TlInCl3 (R3)

The starting structure is a calculated one from the Alexandria database (agm003207333).

We optimised the atoms and lattice with plane-wave PBEsol in our DFT code, keeping the symmetry. We then ran the hybrid HSE06 (VASP) on the result. For comparison we relaxed it with the machine-learned potential SevenNet-0.

Computing times, on virtual CPUs of a shared AMD EPYC server
Method | k-points | One run
PBEsol (our DFT code) | 4×4×4 | 25 s on 1 CPU
v2-sregTM (VASP) | 4×4×4 | not given
DD-r2SCANH (VASP) | 2×2×2 | not given
HSE06 (VASP) | 2×2×2 | not given
SevenNet-0 | n/a | under 1 s on 1 CPU
One run is the wall time to compute the 10-atom cell from scratch, at fixed geometry with those k-points, plus any analysis of its bands, orbitals and charges, which differs between methods. One run of DD-r2SCANH (VASP) leaves out the run for its permittivity.

Spin-orbit coupling is left out of the properties listed below, though the crystal holds Tl.

The crystal is trigonal (R3). Its primitive cell in extended XYZ format, in Å:
10
Lattice="3.7757 -2.1799 -6.304 -3.7757 -2.1799 -6.304 0 4.3598 -6.304" pbc="T T T"
Cl 3.11 -0.179 -10.475
Cl -1.4 2.783 -10.475
Cl -1.71 -2.604 -10.475
Cl 1.283 1.565 -7.108
Cl -1.997 0.329 -7.108
Cl 0.714 -1.894 -7.108
In 0 0 -14.89
In 0 0 -5.546
Tl 0 0 -18.884
Tl 0 0 -9.571

Tl has 6 Cl at 3.19 to 3.24 Å; In has 6 Cl at 2.52 to 3.09 Å.

Property | Method and value
Band gap (eV) | PBEsol gives 1.81, HSE06 gives 2.68
Formation energy (eV/atom) | PBEsol gives −1.032, SevenNet-0 gives −1.126
Volume per atom (Å³) | PBEsol gives 31.13, SevenNet-0 gives 33.33
Mean static permittivity | PBEsol gives 14.0
Bulk modulus (GPa) | PBEsol gives 18, SevenNet-0 gives 20
Harmonic-mean electron mass (m_e) | PBEsol gives 0.492

In PBEsol the gap is indirect; the valence edge is mainly Cl p and In s. The hybrid DD-r2SCANH in the program VASP disagrees on the band gap, giving 3.61 eV. r2SCAN in our DFT code has no result, as it relaxes the parent to another structure. r2SCAN in the program VASP has no result, as it relaxes the parent to another structure.

At 0 K, PBEsol finds no imaginary vibration at the zone centre.